Relaxed structures: Rb2KNiF6

One point defect at a time was put into Rb2KNiF6: K vacancy; Rb-on-K antisite. The perfect cell has 40 atoms. Its lattice was held, and the atoms relaxed.

Rb2KNiF6 (Fm-3m), spin-polarized, relaxed in r2SCAN:
{"group": "Fm-3m", "cell": {"a": 8.715}, "sites": [["F", "24e", 0, 0, 0.2851], ["K", "4a", 0, 0, 0], ["Ni", "4b", 0, 0, 0.5], ["Rb", "8c", 0.25, 0.25, 0.25]]}

Rb2KNiF6 (Fm-3m), spin-polarized, relaxed in PBEsol:
{"group": "Fm-3m", "cell": {"a": 8.699}, "sites": [["F", "24e", 0, 0, 0.2847], ["K", "4a", 0, 0, 0], ["Ni", "4b", 0, 0, 0.5], ["Rb", "8c", 0.25, 0.25, 0.25]]}

A neutral K vacancy in Rb2KNiF6 (Fm-3m), 40-atom cell, spin-polarized, relaxed in r2SCAN:
39
Lattice="0 0 8.7148 8.7148 0 0 0 8.7148 0" pbc="T T T"
F 4.367 1.894 0.031
F 6.824 4.363 0.019
F 0.007 6.145 -0.001
F 0.029 4.349 1.874
F 4.356 8.673 1.875
Rb 2.087 2.065 2.058
Rb 6.643 2.082 2.066
Rb 2.079 6.62 2.068
Rb 6.621 6.631 2.077
F 4.334 4.408 2.564
F -0.001 8.709 2.562
F 0.191 1.874 4.346
F 3.982 2.542 4.305
F 6.172 3.979 4.313
K 0.002 4.356 4.35
Ni 4.36 4.356 4.35
F 1.877 8.525 4.347
Ni 0.002 8.713 4.35
K 4.36 8.713 4.35
F 6.843 0.188 4.353
F 2.547 4.733 4.386
F 4.738 6.17 4.395
F 8.528 6.838 4.354
F 0.006 0.003 6.138
F 4.386 4.304 6.135
Rb 2.099 2.081 6.623
Rb 6.641 2.092 6.632
Rb 2.077 6.63 6.634
Rb 6.633 6.647 6.641
F 4.364 0.039 6.825
F 8.691 4.363 6.826
F 2.571 0.004 8.703
F 8.713 2.568 8.7
F 1.896 4.35 8.68
Ni 0.002 4.356 8.707
K 4.36 4.356 8.707
F 4.352 6.818 8.668
Ni 4.36 8.713 8.707
F 6.148 8.708 8.711

A neutral K vacancy in Rb2KNiF6 (Fm-3m), 40-atom cell, spin-polarized, relaxed in PBEsol:
39
Lattice="0 0 8.6989 8.6989 0 0 0 8.6989 0" pbc="T T T"
F 6.808 4.356 0.037
F 0.008 6.14 0.007
F 4.363 1.891 0.059
F 0.047 4.333 1.87
F 4.345 8.629 1.87
Rb 2.08 2.051 2.045
Rb 6.644 2.075 2.052
Rb 2.07 6.601 2.065
Rb 6.604 6.618 2.076
F 4.315 4.425 2.551
F 0.001 8.691 2.55
F 6.834 0.249 4.343
F 0.252 1.869 4.337
F 3.877 2.536 4.28
F 6.16 3.877 4.289
K 0.002 4.348 4.342
Ni 4.352 4.348 4.342
F 8.451 6.828 4.347
F 1.87 8.448 4.341
Ni 0.002 8.698 4.342
K 4.352 8.698 4.342
F 2.544 4.819 4.395
F 4.826 6.16 4.403
F 0.004 0.005 6.133
F 4.389 4.272 6.133
Rb 2.1 2.078 6.608
Rb 6.634 2.095 6.619
Rb 2.06 6.621 6.631
Rb 6.624 6.645 6.639
F 4.359 0.067 6.814
F 8.657 4.364 6.813
F 1.896 4.34 8.647
F 4.341 6.806 8.625
F 2.56 0.006 8.685
F 8.696 2.556 8.677
Ni 0.002 4.348 8.691
K 4.352 4.348 8.691
Ni 4.352 8.698 8.691
F 6.143 8.69 8.698

A neutral Rb-on-K antisite in Rb2KNiF6 (Fm-3m), 40-atom cell, spin-polarized, relaxed in r2SCAN:
{"group": "Pm-3m", "cell": {"a": 8.715}, "sites": [["F", "6e", 0, 0, 0.2954], ["F", "6f", 0.285, 0.5, 0.5], ["F", "12h", 0, 0.2185, 0.5], ["K", "3c", 0, 0.5, 0.5], ["Ni", "1b", 0.5, 0.5, 0.5], ["Ni", "3d", 0, 0, 0.5], ["Rb", "1a", 0, 0, 0], ["Rb", "8g", 0.2557, 0.2557, 0.2557]]}

A neutral Rb-on-K antisite in Rb2KNiF6 (Fm-3m), 40-atom cell, spin-polarized, relaxed in PBEsol:
{"group": "Pm-3m", "cell": {"a": 8.699}, "sites": [["F", "6e", 0, 0, 0.2938], ["F", "6f", 0.2836, 0.5, 0.5], ["F", "12h", 0, 0.2185, 0.5], ["K", "3c", 0, 0.5, 0.5], ["Ni", "1b", 0.5, 0.5, 0.5], ["Ni", "3d", 0, 0, 0.5], ["Rb", "1a", 0, 0, 0], ["Rb", "8g", 0.2563, 0.2563, 0.2563]]}
